Relaxed structures: TiN

In TiN, every Ti atom was replaced by V, Zr, In or Hf. Each began in the structure of TiN, and the atoms and the lattice relaxed within its symmetry.

VN (Fm-3m), held on the lattice of TiN, spin-polarized, relaxed in LDA (GPAW):
{"group": "Fm-3m", "cell": {"a": 4.177}, "sites": [["N", "4b", 0, 0, 0.5], ["V", "4a", 0, 0, 0]]}
